Cubic YFeNi4 from first principles

This crystal was derived from YMnNi4 (F-43m) by replacing Mn by Fe.

Method
VASP relaxed the cell in r2SCAN, with PBE PAW potentials (Fe, Ni, Y_sv), a 500 eV cutoff, Gaussian smearing of 0.1 eV. That geometry also served for all-electron LDA (FLEUR). A copy was also relaxed with PBEsol (VASP) and the machine-learned potential PET-OMat-S.

Computing times, on virtual CPUs of a shared AMD EPYC server
Method | k-points | One run
r2SCAN (VASP) | 10×10×10 | not given
r2SCAN (GPAW) | 10×10×10 | 5.2 min on 8 CPUs
PBEsol (VASP) | 10×10×10 | not given
LDA (FLEUR) | 10×10×10 | not given
r2SCAN+rVV10 (VASP) | 10×10×10 | not given
rMS-RPBEl (VASP) | 10×10×10 | not given
RPA@PBEsol (VASP) | n/a | not given
PET-OMat-S | n/a | under 1 s on 1 CPU
PBEsol+DMFT (w2dynamics) | 16×16×16 | not given
One run is the wall time to compute the 6-atom cell from scratch, at fixed geometry with those k-points, plus any analysis of its bands, orbitals and charges, which differs between methods. The RPA's time for a cell covers about twenty starts of its program, on the primitive cell and several k-meshes, which count as one run. DMFT's k-points and times are for primitive cells, which can have fewer atoms, and one run covers its bands and all the iterations of its loop.

The density of states is a broadened average over interpolated bands, and can be 20% or more from the value at the Fermi level itself. The spins were started parallel, and another order may lie lower.

Structure
The crystal is cubic (F-43m). Its primitive cell in extended XYZ format, in Å:
6
Lattice="0 3.4202 3.4202 3.4202 0 3.4202 3.4202 3.4202 0" pbc="T T T"
Fe 5.13 5.13 5.13
Ni 4.265 2.575 4.265
Ni 4.265 4.265 2.575
Ni 2.575 2.575 2.575
Ni 2.575 4.265 4.265
Y 0 0 0

Stability
At 0 K, PET-OMat-S finds no imaginary vibration in a supercell of 48 atoms. The RPA's numerical error is about 5 meV per atom in a crystal with a clear gap and 15 in one without (40 in a magnetic metal), or at times three times that, so it doesn't resolve smaller differences. Its formation energies count from magnetic elements whose own energies can be 0.1 to 0.2 eV per atom off. In RPA@PBEsol (VASP), at the r2SCAN geometry and so with some strain energy, this crystal's formation energy from the elements is −0.215 eV/atom.

Properties
Property | r2SCAN | PBEsol | PET-OMat-S | LDA
Formation energy (eV/atom) | −0.170 | −0.165 | −0.183 | n/a
Spin moment per atom (μB) | 0.77 | 0.75 | n/a | 0.74
Volume per atom (Å³) | 13.34 | 13.01 | 13.54 | n/a
Bulk modulus (GPa) | n/a | n/a | 136 | n/a
Density of states at E_F (states/eV per atom) | 0.89 | 1.17 | n/a | 1.28

It has no band gap in r2SCAN, and the states at the Fermi level are mainly Ni d and Fe d. Dynamical mean-field theory (PBEsol+DMFT in w2dynamics; U = 6.6 eV and J = 0.82 eV on Fe d; U = 8.5 eV and J = 0.93 eV on Ni d) describes the paramagnet at 600 K. Such results depend on U and J. The paramagnet is a metal whose carriers scatter strongly off the large moments of Fe, so no mass enhancement is given. It has unscreened d moments of up to 2.8 μB.

Experiment
A sample of this composition has been made, with a cell that fits P6/mmm (quoted by Pourarian et al., 1984).